Computed properties of Mg2Cd4SSe5 (P3m1)

Mg2Cd4SSe5 was derived from Mg2Zn4SSe5 (P3m1; itself made from ZnSe by substitution) by replacing Zn by Cd.

PBE: plane-wave DFT, gave the structure
HSE06: hybrid DFT, at the PBE geometry
PET-OMAD-S: machine-learned potential, relaxed for itself

Computing times, on virtual CPUs of a shared Intel Xeon (Granite Rapids) server
Method | k-points | One run
PBE | 7×7×1 | 2.7 min on 1 CPU
r2SCAN+rVV10 | 7×7×1 | 55 s on 1 CPU
HSE06 | 4×4×1 | 3.1 min on 2 CPUs
PET-OMAD-S | n/a | 1.2 s on 1 CPU
One run is the wall time to compute the 12-atom cell from scratch, at fixed geometry with those k-points, plus any analysis of its bands, orbitals and charges, which differs between methods.

The formation energy's elemental references include the S8 molecule.

The crystal is trigonal (P3m1). Its primitive cell in POSCAR format:
Mg2Cd4SSe5
1.0
-2.1548 3.7321 0
-2.1548 -3.7321 0
0 0 21.0202
Mg S Cd Se
2 1 4 5
Direct
0.3333 0.6667 0.6701
0.6667 0.3333 0.8316
0.3333 0.6667 0.1229
0.3333 0.6667 0.0006
0.6667 0.3333 0.1593
0.3333 0.6667 0.332
0.6667 0.3333 0.5048
0.6667 0.3333 0.2873
0.3333 0.6667 0.4597
0.6667 0.3333 0.6325
0.3333 0.6667 0.7937
0.6667 0.3333 0.9555

Mg has 4 Se at 2.60 to 2.61 Å.

Property | Method and value
Band gap (eV) | PBE gives 0.96, HSE06 gives 1.89
Formation energy (eV/atom) | PBE gives −0.839, PET-OMAD-S gives −0.790
Volume per atom (Å³) | PBE gives 28.17, PET-OMAD-S gives 26.90
Bulk modulus (GPa) | PET-OMAD-S gives 50
Harmonic-mean electron mass (m_e) | PBE gives 0.118
Harmonic-mean hole mass (m_e) | PBE gives 0.35

In PBE the gap is direct; the valence edge is mainly Se p.

At 0 K, PET-OMAD-S finds no imaginary vibration in a supercell of 48 atoms.